Relaxed structures: NiAuSn6

Films of NiAuSn6 were cut with (100) or (110) faces. Each has the bulk's composition, and bare surfaces. Indices refer to the conventional cell of the ordered crystal (C2/m). The in-plane lattice was held at the bulk's, and all atoms relaxed.

NiAuSn6 (C2/m), relaxed in PBEsol (our DFT code):
{"group": "C2/m", "cell": {"a": 13.192, "b": 9.222, "c": 9.349, "beta": 134.55}, "sites": [["Au", "4f", 0.25, 0.25, 0.5], ["Ni", "4e", 0.25, 0.25, 0], ["Sn", "4i", 0.1359, 0, 0.4918], ["Sn", "4i", 0.1851, 0, 0.8507], ["Sn", "8j", 0.0144, 0.3391, 0.6737], ["Sn", "8j", 0.1556, 0.1641, 0.1427]]}

NiAuSn6 (C2/m), relaxed in LDA (SIESTA):
{"group": "C2/m", "cell": {"a": 13.195, "b": 9.186, "c": 9.294, "beta": 134.77}, "sites": [["Au", "4f", 0.25, 0.25, 0.5], ["Ni", "4e", 0.25, 0.25, 0], ["Sn", "4i", 0.1348, 0, 0.4888], ["Sn", "4i", 0.1866, 0, 0.8497], ["Sn", "8j", 0.0139, 0.3401, 0.6741], ["Sn", "8j", 0.1545, 0.1642, 0.1399]]}

The (100) surface of NiAuSn6 (C2/m), 9.4 Å film, relaxed in r2SCAN (our DFT code):
32
Lattice="9.413 0 0 0 9.2853 0 0 0 22.1236" pbc="T T F"
Sn 6.806 0 6.836
Sn 4.528 2.224 6.866
Sn 4.528 7.062 6.866
Sn 2.873 0 8.019
Sn 9.402 1.528 7.987
Sn 9.402 7.758 7.987
Ni 2.318 2.313 8.607
Ni 2.318 6.972 8.607
Au 6.828 2.248 8.67
Au 6.828 7.038 8.67
Sn 1.434 4.643 9.163
Sn 4.441 3.192 9.647
Sn 4.441 6.093 9.647
Sn 7.871 4.643 9.832
Sn 1.411 1.49 10.898
Sn 1.411 7.796 10.898
Sn 7.788 1.49 11.226
Sn 7.788 7.796 11.226
Sn 1.328 4.643 12.291
Sn 4.758 3.192 12.477
Sn 4.758 6.093 12.477
Sn 7.764 4.643 12.96
Au 2.371 2.248 13.454
Ni 6.881 2.313 13.517
Au 2.371 7.038 13.454
Ni 6.881 6.972 13.517
Sn 6.325 0 14.105
Sn 9.21 1.528 14.136
Sn 9.21 7.758 14.136
Sn 2.392 0 15.287
Sn 4.671 2.224 15.257
Sn 4.671 7.062 15.257

The (100) surface of NiAuSn6 (C2/m), 9.4 Å film, relaxed in PBEsol (our DFT code):
32
Lattice="9.3493 0 0 0 9.2213 0 0 0 22.1236" pbc="T T F"
Sn 6.672 0 6.881
Sn 4.469 2.282 6.868
Sn 4.469 6.939 6.868
Sn 2.881 0 8.003
Sn 9.307 1.512 8.048
Sn 9.307 7.709 8.048
Ni 2.291 2.301 8.583
Ni 2.291 6.921 8.583
Au 6.745 2.24 8.673
Au 6.745 6.981 8.673
Sn 1.392 4.611 9.13
Sn 4.379 3.167 9.665
Sn 4.379 6.054 9.665
Sn 7.792 4.611 9.85
Sn 1.421 1.494 10.901
Sn 1.421 7.727 10.901
Sn 7.715 1.494 11.223
Sn 7.715 7.727 11.223
Sn 1.344 4.611 12.274
Sn 4.757 3.167 12.459
Sn 4.757 6.054 12.459
Sn 7.745 4.611 12.994
Au 2.392 2.24 13.451
Ni 6.846 2.301 13.541
Ni 6.846 6.921 13.541
Au 2.392 6.981 13.451
Sn 6.256 0 14.121
Sn 9.179 1.512 14.076
Sn 9.179 7.709 14.076
Sn 2.464 0 15.243
Sn 4.668 2.282 15.256
Sn 4.668 6.939 15.256

The (100) surface of NiAuSn6 (C2/m), 9.4 Å film, relaxed in LDA (SIESTA):
32
Lattice="9.2917 0 0 0 9.1868 0 0 0 22.1236" pbc="T T F"
Sn 6.457 0 6.928
Sn 4.395 2.375 6.877
Sn 4.395 6.812 6.877
Sn 2.927 0 8.006
Sn 9.237 1.49 8.034
Sn 9.237 7.696 8.034
Ni 2.254 2.285 8.583
Ni 2.254 6.902 8.583
Au 6.688 2.24 8.698
Au 6.688 6.947 8.698
Sn 1.351 4.593 9.093
Sn 4.315 3.157 9.683
Sn 4.315 6.03 9.683
Sn 7.746 4.593 9.871
Sn 1.416 1.483 10.892
Sn 1.416 7.704 10.892
Sn 7.664 1.483 11.232
Sn 7.664 7.704 11.232
Sn 1.334 4.593 12.252
Sn 4.765 3.157 12.441
Sn 4.765 6.03 12.441
Sn 7.729 4.593 13.031
Au 2.392 2.24 13.425
Au 2.392 6.947 13.425
Ni 6.826 2.285 13.54
Ni 6.826 6.902 13.54
Sn 6.154 0 14.117
Sn 9.135 1.49 14.089
Sn 9.135 7.696 14.089
Sn 2.623 0 15.195
Sn 4.685 2.375 15.247
Sn 4.685 6.812 15.247

The (110) surface of NiAuSn6 (C2/m), 9.9 Å film, relaxed in r2SCAN (our DFT code):
24
Lattice="8.0972 0.0217 0 -2.7068 7.6952 0 0 0 22.047" pbc="T T F"
Sn 0.621 2.823 6.383
Sn 6.349 1.139 7.041
Sn 4.012 3.026 7.751
Ni 6.555 3.632 7.847
Au 3.902 0.164 7.932
Sn 0.417 5.26 8.13
Sn 1.269 0.617 8.404
Sn 5.524 5.648 8.937
Sn 7.086 2.432 9.962
Sn 2.331 4.075 10
Sn 2.939 7.514 10.052
Au 1.418 1.686 11.023
Ni 4.114 5.544 11.023
Sn 5.288 3.574 11.995
Sn -2.201 6.992 12.047
Sn 3.848 0.962 12.085
Sn 2.703 5.441 13.11
Sn 1.568 2.755 13.643
Sn -0.287 5.807 13.917
Au -1.066 3.207 14.115
Ni 1.672 7.456 14.2
Sn 6.923 0.367 14.296
Sn 4.585 2.254 15.006
Sn 2.216 0.548 15.664

The (110) surface of NiAuSn6 (C2/m), 9.9 Å film, relaxed in PBEsol (our DFT code):
24
Lattice="8.0471 0.0202 0 -2.6914 7.6433 0 0 0 22.047" pbc="T T F"
Sn 0.692 2.813 6.451
Sn 6.38 1.077 7.08
Sn 3.973 2.96 7.754
Ni 6.519 3.593 7.815
Au 3.912 0.153 7.93
Sn 0.393 5.241 8.165
Sn 1.291 0.595 8.454
Sn 5.444 5.581 8.917
Sn 7.055 2.449 9.955
Sn 2.314 4.044 10.013
Sn 2.927 7.47 10.059
Au 1.409 1.674 11.023
Ni 4.087 5.506 11.023
Sn 5.248 3.542 11.988
Sn -2.186 6.947 12.034
Sn 3.811 0.919 12.092
Sn 2.73 5.431 13.13
Sn 1.528 2.754 13.593
Sn -0.265 5.751 13.882
Au -1.093 3.195 14.117
Ni 1.655 7.419 14.232
Sn 6.893 0.409 14.293
Sn 4.486 2.291 14.967
Sn 2.127 0.535 15.596

The (110) surface of NiAuSn6 (C2/m), 9.9 Å film, relaxed in LDA (SIESTA):
24
Lattice="8.0383 0.0202 0 -2.6883 7.5772 0 0 0 22.047" pbc="T T F"
Sn 0.699 2.773 6.444
Sn 6.409 1.051 7.103
Sn 4.011 2.957 7.752
Ni 6.536 3.553 7.849
Au 3.925 0.152 7.929
Sn 0.419 5.171 8.162
Sn 1.308 0.587 8.457
Sn 5.468 5.53 8.944
Sn 7.05 2.442 9.99
Sn 2.345 4.003 9.985
Sn 2.933 7.415 10.068
Au 1.408 1.66 11.023
Ni 4.083 5.458 11.023
Sn 5.233 3.502 11.979
Sn 3.804 0.897 12.057
Sn -2.217 6.893 12.062
Sn 2.698 5.386 13.103
Sn 1.507 2.732 13.59
Sn -0.292 5.725 13.885
Au -1.109 3.167 14.118
Ni 1.63 7.364 14.198
Sn 6.843 0.382 14.295
Sn 4.446 2.289 14.944
Sn 2.117 0.546 15.602
